Crystal record: Cr3NiB2C (Cmcm)

The starting structure is that of Mo3NiB3 (Cmcm), with Mo replaced by Cr, and the B on one of its sites replaced by C.

Method
VASP relaxed the atoms and the lattice in PBE, with PBE PAW potentials (B, C, Cr_pv, Ni_pv), a 520 eV cutoff, Gaussian smearing of 0.1 eV and 9×9×3 k-points along the computed cell's own vectors. The spins are collinear and spin–orbit coupling is left out, so no moment has an orbital part. An atom's moment is the part within a sphere round it, so the atoms' moments needn't add up to the cell's.

Computing times, on virtual CPUs of a shared Intel Xeon server
Method | k-points | Work | Runs | Total CPU time
PBE (VASP) | 9×9×3 | 1 cell of 14 atoms, relaxed | 7 | 8.3 h
A total includes any relaxation, mostly from another method's geometry, and further runs for band edges, spin states, other properties or references, whose cells and meshes can differ.

The PBE formation energy is against the pure elements, each relaxed by the same method, and has no fitted corrections. In a test on known compounds, such values lay typically 0.05 eV per atom from measured enthalpies, and over 0.18 in one case of ten. It doesn't show whether the crystal is stable against other compounds.

Results
Property | Method and value
Net spin moment of the 14-atom cell | PBE gives 0.00 μB
Formation energy | PBE gives −0.211 eV/atom
Volume | PBE gives 8.53 Å³ per atom

In PBE the state given has no atom with a moment of 0.1 μB or more, and no gap or one of under 0.1 eV. Its spins started with sizes of 3 μB on Cr and 1.5 μB on Ni. The crystal was first relaxed from a start with parallel spins, and two other patterns of signs were then tried at that geometry. Both ended with much the same moments as the first. An order that wasn't tried may lie lower. The relaxation kept the symmetry of the atoms and their starting spins. Any distortions of under 0.02 Å were then averaged out.

Structure
The crystal is orthorhombic, Cmcm (No. 63), with a = 3.038 Å, b = 7.824 Å, c = 10.046 Å. These and the sites are of the conventional cell, and the computed one has 14 atoms.

Element | Site | Position | Spin moment in PBE (μB)
B | 8f | 0, 0.0959, 0.1079 | 0.00
C | 4c | 0, 0.2130, 1/4 | 0.00
Cr | 8f | 0, 0.2096, 0.6175 | 0.00
Cr | 4c | 0, 0.5038, 1/4 | 0.00
Ni | 4b | 0, 1/2, 0 | 0.00